Relaxed structures: BiAlO3

In BiAlO3, one Al atom in 8 was replaced by Li, P or Te. All runs used one cell of 40 atoms, in which the atoms and the lattice relaxed.

Li substituting for Al in BiAlO3 (R3c), 1 in 8, relaxed in HSE06:
{"group": "R3", "cell": {"a": 10.759, "c": 13.489}, "sites": [["Al", "3a", 0, 0, 0.2762], ["Al", "9b", 0.0039, 0.5006, 0.2775], ["Al", "9b", 0.0047, 0.497, 0.7829], ["Bi", "3a", 0, 0, 0.4997], ["Bi", "3a", 0, 0, 0.9833], ["Bi", "9b", 0.0056, 0.4995, 0.005], ["Bi", "9b", 0.0092, 0.5052, 0.5026], ["Li", "3a", 0, 0, 0.7572], ["O", "9b", 0.006, 0.8128, 0.0379], ["O", "9b", 0.0559, 0.669, 0.2016], ["O", "9b", 0.0564, 0.3801, 0.713], ["O", "9b", 0.0578, 0.8631, 0.7046], ["O", "9b", 0.064, 0.1731, 0.2112], ["O", "9b", 0.1122, 0.4362, 0.2118], ["O", "9b", 0.1643, 0.0997, 0.3769], ["O", "9b", 0.1667, 0.0514, 0.8793]]}

Li substituting for Al in BiAlO3 (R3c), 1 in 8, relaxed in PBEsol:
{"group": "R3", "cell": {"a": 10.767, "c": 13.348}, "sites": [["Al", "3a", 0, 0, 0.2772], ["Al", "9b", 0.0023, 0.5005, 0.2787], ["Al", "9b", 0.0029, 0.4984, 0.782], ["Bi", "3a", 0, 0, 0.506], ["Bi", "3a", 0, 0, 0.9868], ["Bi", "9b", 0.0023, 0.5, 0.0094], ["Bi", "9b", 0.0066, 0.5033, 0.5066], ["Li", "3a", 0, 0, 0.7636], ["O", "9b", 0.0033, 0.7986, 0.0363], ["O", "9b", 0.0555, 0.6696, 0.2018], ["O", "9b", 0.0563, 0.3819, 0.7103], ["O", "9b", 0.057, 0.8665, 0.7043], ["O", "9b", 0.0615, 0.1731, 0.209], ["O", "9b", 0.1151, 0.4406, 0.2093], ["O", "9b", 0.1633, 0.1051, 0.3748], ["O", "9b", 0.1682, 0.0524, 0.876]]}

Li substituting for Al in BiAlO3 (R3c), 1 in 8, relaxed in r2SCAN:
{"group": "R3", "cell": {"a": 10.778, "c": 13.453}, "sites": [["Al", "3a", 0, 0, 0.2764], ["Al", "9b", 0.0036, 0.5005, 0.2779], ["Al", "9b", 0.0039, 0.4973, 0.7826], ["Bi", "3a", 0, 0, 0.5022], ["Bi", "3a", 0, 0, 0.9845], ["Bi", "9b", 0.0044, 0.4996, 0.0069], ["Bi", "9b", 0.0081, 0.5046, 0.5043], ["Li", "3a", 0, 0, 0.76], ["O", "9b", 0.0051, 0.8064, 0.0372], ["O", "9b", 0.0561, 0.6688, 0.2015], ["O", "9b", 0.0572, 0.3817, 0.7119], ["O", "9b", 0.0578, 0.8646, 0.7044], ["O", "9b", 0.0639, 0.173, 0.2102], ["O", "9b", 0.1127, 0.4374, 0.2108], ["O", "9b", 0.1641, 0.1013, 0.3761], ["O", "9b", 0.1675, 0.0525, 0.8781]]}

Li substituting for Al in BiAlO3 (R3c), 1 in 8, relaxed in r2SCAN+rVV10:
{"group": "R3", "cell": {"a": 10.744, "c": 13.358}, "sites": [["Al", "3a", 0, 0, 0.2768], ["Al", "9b", 0.003, 0.5003, 0.2781], ["Al", "9b", 0.0037, 0.4977, 0.7826], ["Bi", "3a", 0, 0, 0.5042], ["Bi", "3a", 0, 0, 0.985], ["Bi", "9b", 0.004, 0.4995, 0.0087], ["Bi", "9b", 0.0073, 0.5041, 0.5058], ["Li", "3a", 0, 0, 0.7613], ["O", "9b", 0.0048, 0.8053, 0.0362], ["O", "9b", 0.0556, 0.6683, 0.2009], ["O", "9b", 0.0575, 0.3822, 0.7112], ["O", "9b", 0.0576, 0.8651, 0.7046], ["O", "9b", 0.0642, 0.173, 0.2096], ["O", "9b", 0.113, 0.4379, 0.2103], ["O", "9b", 0.164, 0.1018, 0.3755], ["O", "9b", 0.1673, 0.0521, 0.877]]}

P substituting for Al in BiAlO3 (R3c), 1 in 8, relaxed in HSE06:
{"group": "R3", "cell": {"a": 10.889, "c": 13.56}, "sites": [["Al", "3a", 0, 0, 0.2807], ["Al", "9b", 0.0122, 0.5008, 0.2802], ["Al", "9b", 0.1628, 0.8257, 0.1133], ["Bi", "3a", 0, 0, 0.5007], ["Bi", "3a", 0, 0, 0.9523], ["Bi", "9b", 0.0029, 0.515, 0.0022], ["Bi", "9b", 0.1632, 0.3524, 0.8391], ["O", "9b", 0.0581, 0.9047, 0.7004], ["O", "9b", 0.0594, 0.3867, 0.7176], ["O", "9b", 0.0698, 0.6692, 0.21], ["O", "9b", 0.0702, 0.172, 0.2094], ["O", "9b", 0.0931, 0.6799, 0.7107], ["O", "9b", 0.1196, 0.4352, 0.2145], ["O", "9b", 0.1606, 0.0976, 0.3734], ["O", "9b", 0.1911, 0.4726, 0.544], ["P", "3a", 0, 0, 0.7507]]}

P substituting for Al in BiAlO3 (R3c), 1 in 8, relaxed in PBEsol:
{"group": "R3", "cell": {"a": 10.81, "c": 13.568}, "sites": [["Al", "3a", 0, 0, 0.279], ["Al", "9b", 0.009, 0.5014, 0.2808], ["Al", "9b", 0.1654, 0.8299, 0.1129], ["Bi", "3a", 0, 0, 0.5038], ["Bi", "3a", 0, 0, 0.9776], ["Bi", "9b", 0.0062, 0.5107, 0.0042], ["Bi", "9b", 0.1668, 0.3441, 0.842], ["O", "9b", 0.0533, 0.8973, 0.6968], ["O", "9b", 0.0559, 0.379, 0.7164], ["O", "9b", 0.0645, 0.6684, 0.2057], ["O", "9b", 0.0664, 0.1719, 0.2068], ["O", "9b", 0.0983, 0.6753, 0.7073], ["O", "9b", 0.1187, 0.4376, 0.2121], ["O", "9b", 0.1622, 0.0964, 0.3706], ["O", "9b", 0.1823, 0.0471, 0.8831], ["P", "3a", 0, 0, 0.753]]}

P substituting for Al in BiAlO3 (R3c), 1 in 8, relaxed in r2SCAN:
{"group": "R3", "cell": {"a": 10.867, "c": 13.632}, "sites": [["Al", "3a", 0, 0, 0.2799], ["Al", "9b", 0.0115, 0.5018, 0.2803], ["Al", "9b", 0.1638, 0.8274, 0.1132], ["Bi", "3a", 0, 0, 0.5012], ["Bi", "3a", 0, 0, 0.9653], ["Bi", "9b", 0.0043, 0.5134, 0.0023], ["Bi", "9b", 0.1628, 0.3473, 0.8395], ["O", "9b", 0.0587, 0.9037, 0.6973], ["O", "9b", 0.0588, 0.385, 0.7171], ["O", "9b", 0.0682, 0.1716, 0.2088], ["O", "9b", 0.0687, 0.6698, 0.2089], ["O", "9b", 0.0938, 0.6782, 0.7102], ["O", "9b", 0.1169, 0.4349, 0.2124], ["O", "9b", 0.1612, 0.0979, 0.3725], ["O", "9b", 0.1882, 0.0523, 0.8815], ["P", "3a", 0, 0, 0.7501]]}

P substituting for Al in BiAlO3 (R3c), 1 in 8, relaxed in r2SCAN+rVV10:
{"group": "R3", "cell": {"a": 10.87, "c": 13.42}, "sites": [["Al", "3a", 0, 0, 0.2796], ["Al", "9b", 0.012, 0.5019, 0.2808], ["Al", "9b", 0.1637, 0.8275, 0.1134], ["Bi", "3a", 0, 0, 0.5038], ["Bi", "3a", 0, 0, 0.9547], ["Bi", "9b", 0.0042, 0.5128, 0.0062], ["Bi", "9b", 0.1661, 0.3516, 0.8422], ["O", "9b", 0.0546, 0.9014, 0.7006], ["O", "9b", 0.0582, 0.3835, 0.7166], ["O", "9b", 0.0686, 0.6693, 0.2084], ["O", "9b", 0.0689, 0.1721, 0.2076], ["O", "9b", 0.0953, 0.6787, 0.7088], ["O", "9b", 0.1212, 0.4377, 0.2144], ["O", "9b", 0.1618, 0.0969, 0.3714], ["O", "9b", 0.1901, 0.4714, 0.5423], ["P", "3a", 0, 0, 0.7523]]}

Te substituting for Al in BiAlO3 (R3c), 1 in 8, spin-polarized, relaxed in HSE06:
{"group": "R3", "cell": {"a": 11.014, "c": 13.515}, "sites": [["Al", "3a", 0, 0, 0.2787], ["Al", "9b", 0.0002, 0.5101, 0.2721], ["Al", "9b", 0.1616, 0.8277, 0.1142], ["Bi", "3a", 0, 0, 0.5043], ["Bi", "3a", 0, 0, 0.9868], ["Bi", "9b", 0.0214, 0.4833, 0.0084], ["Bi", "9b", 0.164, 0.8169, 0.8329], ["O", "9b", 0.0012, 0.78, 0.0372], ["O", "9b", 0.0019, 0.7316, 0.5263], ["O", "9b", 0.0569, 0.3894, 0.7204], ["O", "9b", 0.0671, 0.863, 0.7082], ["O", "9b", 0.0758, 0.1725, 0.2113], ["O", "9b", 0.1142, 0.4375, 0.2207], ["O", "9b", 0.1603, 0.0746, 0.3749], ["O", "9b", 0.173, 0.049, 0.8789], ["Te", "3a", 0, 0, 0.7426]]}

Te substituting for Al in BiAlO3 (R3c), 1 in 8, spin-polarized, relaxed in PBEsol:
{"group": "R3", "cell": {"a": 10.955, "c": 13.233}, "sites": [["Al", "3a", 0, 0, 0.7235], ["Al", "9b", 0.0028, 0.505, 0.722], ["Al", "9b", 0.1645, 0.83, 0.5541], ["Bi", "3a", 0, 0, 0.4865], ["Bi", "3a", 0, 0, 0.9991], ["Bi", "9b", 0.0071, 0.5137, 0.4859], ["Bi", "9b", 0.1614, 0.3561, 0.3187], ["O", "9b", 0.0104, 0.2838, 0.9497], ["O", "9b", 0.0126, 0.226, 0.4477], ["O", "9b", 0.0376, 0.1703, 0.1244], ["O", "9b", 0.0663, 0.6755, 0.1442], ["O", "9b", 0.08, 0.1639, 0.6309], ["O", "9b", 0.1213, 0.6775, 0.6427], ["O", "9b", 0.1731, 0.0792, 0.7946], ["O", "9b", 0.1816, 0.7206, 0.9554], ["Te", "3a", 0, 0, 0.2517]]}

Te substituting for Al in BiAlO3 (R3c), 1 in 8, spin-polarized, relaxed in r2SCAN:
{"group": "R3", "cell": {"a": 11.01, "c": 13.438}, "sites": [["Al", "3a", 0, 0, 0.7219], ["Al", "9b", 0.0011, 0.5089, 0.726], ["Al", "9b", 0.1615, 0.8277, 0.5534], ["Bi", "3a", 0, 0, 0.0078], ["Bi", "3a", 0, 0, 0.4922], ["Bi", "9b", 0.0109, 0.5138, 0.4957], ["Bi", "9b", 0.1539, 0.3552, 0.3231], ["O", "9b", 0.0034, 0.279, 0.9473], ["O", "9b", 0.0105, 0.2276, 0.4463], ["O", "9b", 0.0441, 0.1727, 0.1221], ["O", "9b", 0.0649, 0.6708, 0.1415], ["O", "9b", 0.0768, 0.1618, 0.6271], ["O", "9b", 0.1159, 0.6699, 0.6336], ["O", "9b", 0.1726, 0.0767, 0.7908], ["O", "9b", 0.1909, 0.7291, 0.9576], ["Te", "3a", 0, 0, 0.2564]]}

Te substituting for Al in BiAlO3 (R3c), 1 in 8, spin-polarized, relaxed in r2SCAN+rVV10:
{"group": "R3", "cell": {"a": 10.951, "c": 13.251}, "sites": [["Al", "3a", 0, 0, 0.7244], ["Al", "9b", 0.0028, 0.507, 0.7227], ["Al", "9b", 0.1637, 0.8281, 0.5542], ["Bi", "3a", 0, 0, 0.001], ["Bi", "3a", 0, 0, 0.4908], ["Bi", "9b", 0.0044, 0.5107, 0.4866], ["Bi", "9b", 0.158, 0.3557, 0.3204], ["O", "9b", 0.0086, 0.2819, 0.9487], ["O", "9b", 0.0115, 0.2271, 0.4467], ["O", "9b", 0.0393, 0.1709, 0.1234], ["O", "9b", 0.0659, 0.6741, 0.1435], ["O", "9b", 0.0772, 0.1627, 0.6292], ["O", "9b", 0.1203, 0.6776, 0.6426], ["O", "9b", 0.1731, 0.0793, 0.7934], ["O", "9b", 0.1846, 0.7241, 0.955], ["Te", "3a", 0, 0, 0.2562]]}
